Relaxed structures: Mg2YAu2

Films of Mg2YAu2 with (100) faces were cut to different thicknesses. Each has the bulk's composition, and bare surfaces. Indices refer to the conventional cell of the ordered crystal (I4/mmm). The in-plane lattice was held at the bulk's, and all atoms relaxed.

The (100) surface of Mg2YAu2 (I4/mmm), 4.0 Å film, relaxed in r2SCAN:
10
Lattice="12.7466 0 0 0 4.0899 0 0 0 15.0246" pbc="T T F"
Mg 3.274 0 6.36
Mg 9.472 0 6.36
Au 1.461 2.045 6.519
Au 11.285 2.045 6.519
Y 6.373 2.045 7.108
Y 0 0 7.916
Au 4.912 0 8.506
Au 7.835 0 8.506
Mg 3.099 2.045 8.664
Mg 9.647 2.045 8.664

The (100) surface of Mg2YAu2 (I4/mmm), 4.0 Å film, relaxed in PBEsol:
10
Lattice="12.7824 0 0 0 4.0472 0 0 0 15.0246" pbc="T T F"
Mg 3.271 0 6.357
Mg 9.511 0 6.357
Au 1.436 2.024 6.541
Au 11.347 2.024 6.541
Y 6.391 2.024 7.074
Y 0 0 7.95
Au 4.955 0 8.483
Au 7.827 0 8.483
Mg 3.12 2.024 8.667
Mg 9.663 2.024 8.667

The (100) surface of Mg2YAu2 (I4/mmm), 6.1 Å film, relaxed in r2SCAN:
15
Lattice="12.7466 0 0 0 4.0899 0 0 0 17.0492" pbc="T T F"
Mg 3.205 0 6.278
Mg 9.541 0 6.278
Au 1.374 2.045 6.651
Au 11.373 2.045 6.651
Y 6.373 2.045 6.814
Y 0 0 8.525
Au 4.957 0 8.525
Au 7.789 0 8.525
Mg 3.222 2.045 8.525
Mg 9.525 2.045 8.525
Y 6.373 2.045 10.235
Au 1.374 2.045 10.398
Au 11.373 2.045 10.398
Mg 3.205 0 10.771
Mg 9.541 0 10.771

The (100) surface of Mg2YAu2 (I4/mmm), 6.1 Å film, relaxed in PBEsol:
15
Lattice="12.7824 0 0 0 4.0472 0 0 0 17.0492" pbc="T T F"
Mg 3.215 0 6.282
Mg 9.568 0 6.282
Au 1.359 2.024 6.671
Au 11.423 2.024 6.671
Y 6.391 2.024 6.83
Y 0 0 8.525
Au 4.988 0 8.525
Au 7.794 0 8.525
Mg 3.227 2.024 8.525
Mg 9.555 2.024 8.525
Y 6.391 2.024 10.219
Au 1.359 2.024 10.378
Au 11.423 2.024 10.378
Mg 3.215 0 10.767
Mg 9.568 0 10.767

The (100) surface of Mg2YAu2 (I4/mmm), 8.1 Å film, relaxed in r2SCAN:
20
Lattice="12.7466 0 0 0 4.0899 0 0 0 19.0738" pbc="T T F"
Mg 3.211 0 6.245
Mg 9.536 0 6.245
Au 1.371 2.045 6.597
Au 11.376 2.045 6.597
Y 6.373 2.045 6.844
Y 0 0 8.536
Au 4.963 0 8.452
Au 7.784 0 8.452
Mg 3.173 2.045 8.489
Mg 9.574 2.045 8.489
Y 6.373 2.045 10.538
Mg 3.201 0 10.585
Mg 9.546 0 10.585
Au 1.411 2.045 10.622
Au 11.336 2.045 10.622
Y 0 0 12.23
Au 5.002 0 12.477
Au 7.744 0 12.477
Mg 3.163 2.045 12.828
Mg 9.584 2.045 12.828

The (100) surface of Mg2YAu2 (I4/mmm), 8.1 Å film, relaxed in PBEsol:
20
Lattice="12.7824 0 0 0 4.0472 0 0 0 19.0738" pbc="T T F"
Mg 3.233 0 6.253
Mg 9.55 0 6.253
Au 1.361 2.024 6.625
Au 11.422 2.024 6.625
Y 6.391 2.024 6.877
Y 0 0 8.525
Au 4.996 0 8.483
Au 7.786 0 8.483
Mg 3.189 2.024 8.49
Mg 9.594 2.024 8.49
Y 6.391 2.024 10.549
Mg 3.202 0 10.584
Mg 9.58 0 10.584
Au 1.395 2.024 10.591
Au 11.387 2.024 10.591
Y 0 0 12.196
Au 5.031 0 12.449
Au 7.752 0 12.449
Mg 3.159 2.024 12.821
Mg 9.624 2.024 12.821
